Relaxed structures: HfTi2Si2

Biaxial strain was applied to HfTi2Si2 in the (110) plane. Positive strain is tensile. The atoms and the rest of the lattice relaxed, so that the only stress is the imposed one.

HfTi2Si2 (I4/mmm), -2.4% biaxial strain in the (110) plane, relaxed in PBE (VASP):
{"group": "Fmmm", "cell": {"a": 5.235, "b": 5.472, "c": 11.229}, "sites": [["Hf", "4a", 0, 0, 0], ["Si", "8i", 0, 0, 0.3997], ["Ti", "8f", 0.25, 0.25, 0.25]]}

HfTi2Si2 (I4/mmm), -1.2% biaxial strain in the (110) plane, relaxed in PBE (VASP):
{"group": "Fmmm", "cell": {"a": 5.3, "b": 5.417, "c": 11.367}, "sites": [["Hf", "4a", 0, 0, 0], ["Si", "8i", 0, 0, 0.4001], ["Ti", "8f", 0.25, 0.25, 0.25]]}

HfTi2Si2 (I4/mmm), +1.2% biaxial strain in the (110) plane, relaxed in PBE (VASP):
{"group": "Fmmm", "cell": {"a": 5.315, "b": 5.428, "c": 11.643}, "sites": [["Hf", "4a", 0, 0, 0], ["Si", "8i", 0, 0, 0.4007], ["Ti", "8f", 0.25, 0.25, 0.25]]}

HfTi2Si2 (I4/mmm), +2.4% biaxial strain in the (110) plane, relaxed in PBE (VASP):
{"group": "Fmmm", "cell": {"a": 5.269, "b": 5.493, "c": 11.781}, "sites": [["Hf", "4a", 0, 0, 0], ["Si", "8i", 0, 0, 0.401], ["Ti", "8f", 0.25, 0.25, 0.25]]}

HfTi2Si2 (I4/mmm), +2.4% biaxial strain in the (110) plane, other dimensions held, relaxed in PBE (VASP):
{"group": "Fmmm", "cell": {"a": 5.364, "b": 5.493, "c": 11.781}, "sites": [["Hf", "4a", 0, 0, 0], ["Si", "8i", 0, 0, 0.4006], ["Ti", "8f", 0.25, 0.25, 0.25]]}
